Trigonal TaAlSi from first principles

TaAlSi was modelled from TaSi2 (P6422) by replacing 50% of the Si by Ge in an ordered pattern, then replacing Ge by Al.

How was it computed?
We optimised the atoms and lattice with plane-wave r2SCAN in our DFT code, keeping the symmetry. We then ran RPA@r2SCAN (VASP) on the result. For comparison we relaxed it with the hybrid HSE06 (our DFT code).

Computing times, on virtual CPUs of a shared AMD EPYC server
Method | k-points | One run
r2SCAN (our DFT code) | 7×7×5 | 26 s on 1 CPU
r2SCAN (VASP) | 7×7×5 | not given
SCAN (VASP) | 7×7×5 | not given
mBEEF (VASP) | 7×7×5 | not given
HSE06 (our DFT code) | 7×7×5 | 54 s on 4 CPUs
RPA@r2SCAN (VASP) | n/a | not given
One run is the wall time to compute the 9-atom cell from scratch, at fixed geometry with those k-points, plus any analysis of its bands, orbitals and charges, which differs between methods. The RPA's time for a cell covers about twenty starts of its program, on the primitive cell and several k-meshes, which count as one run.

The RPA's numerical error is about 5 meV per atom in a crystal with a clear gap and 15 in one without, or at times three times that, so it doesn't resolve smaller differences. HSE06 tends to make a metal's bands too wide and its moments too large, so a GGA is often nearer to measurement. The density of states is a broadened average over interpolated bands, and can be 20% or more from the value at the Fermi level itself.

Where are the atoms?
The crystal is trigonal (P3112). Its primitive cell in fractional coordinates:
a, b, c = 4.875, 4.875, 6.74 Å; α, β, γ = 90°, 90°, 120°
Al 0.1741 0.3481 0
Al 0.6519 0.8259 0.3333
Al 0.1741 0.8259 0.6667
Si 0.8463 0.1537 0.6667
Si 0.8463 0.6925 0
Si 0.3075 0.1537 0.3333
Ta 0.5176 0.0352 0
Ta 0.5176 0.4824 0.6667
Ta 0.9648 0.4824 0.3333

What is known of its stability?
At 0 K, HSE06 finds no imaginary vibration at the zone centre.

What does the calculation predict?
Formation energy (eV/atom): r2SCAN gives −0.349, HSE06 gives −0.406, RPA@r2SCAN gives −0.336
Volume per atom (Å³): r2SCAN gives 15.41, HSE06 gives 15.42
Bulk modulus (GPa): HSE06 gives 169
Density of states at E_F (states/eV per atom): r2SCAN gives 0.39, HSE06 gives 0.31
Shear modulus (GPa): HSE06 gives 110
Debye temperature from elasticity (K): HSE06 gives 478

It has no band gap in r2SCAN, and the states at the Fermi level are mainly Ta d. It has none in HSE06 either.